Relaxed structures: TaGe

The crystal structure of TaGe was changed from P213 to Immm, zinc blende or NiAs type. The composition was held, and the atoms and the lattice relaxed within each structure's symmetry.

TaGe (P213), relaxed in r2SCAN (VASP):
{"group": "P2_13", "cell": {"a": 5.111}, "sites": [["Ge", "4a", 0.0967, 0.5967, 0.9033], ["Ta", "4a", 0.1108, 0.1108, 0.1108]]}

TaGe (P213), relaxed in PBEsol (GPAW):
{"group": "P2_13", "cell": {"a": 5.088}, "sites": [["Ge", "4a", 0.0969, 0.5969, 0.9031], ["Ta", "4a", 0.1101, 0.1101, 0.1101]]}

TaGe (Immm), relaxed in r2SCAN (VASP):
{"group": "Immm", "cell": {"a": 3.424, "b": 5.157, "c": 7.876}, "sites": [["Ge", "4g", 0, 0.2378, 0], ["Ta", "4i", 0, 0, 0.3043]]}

TaGe (Immm), relaxed in PBEsol (GPAW):
{"group": "Immm", "cell": {"a": 3.362, "b": 5.161, "c": 7.894}, "sites": [["Ge", "4g", 0, 0.2383, 0], ["Ta", "4i", 0, 0, 0.3024]]}

TaGe (P63/mmc), relaxed in r2SCAN (VASP):
{"group": "P6_3/mmc", "cell": {"a": 3.078, "c": 8.165}, "sites": [["Ge", "2c", "1/3", "2/3", 0.25], ["Ta", "2a", 0, 0, 0]]}
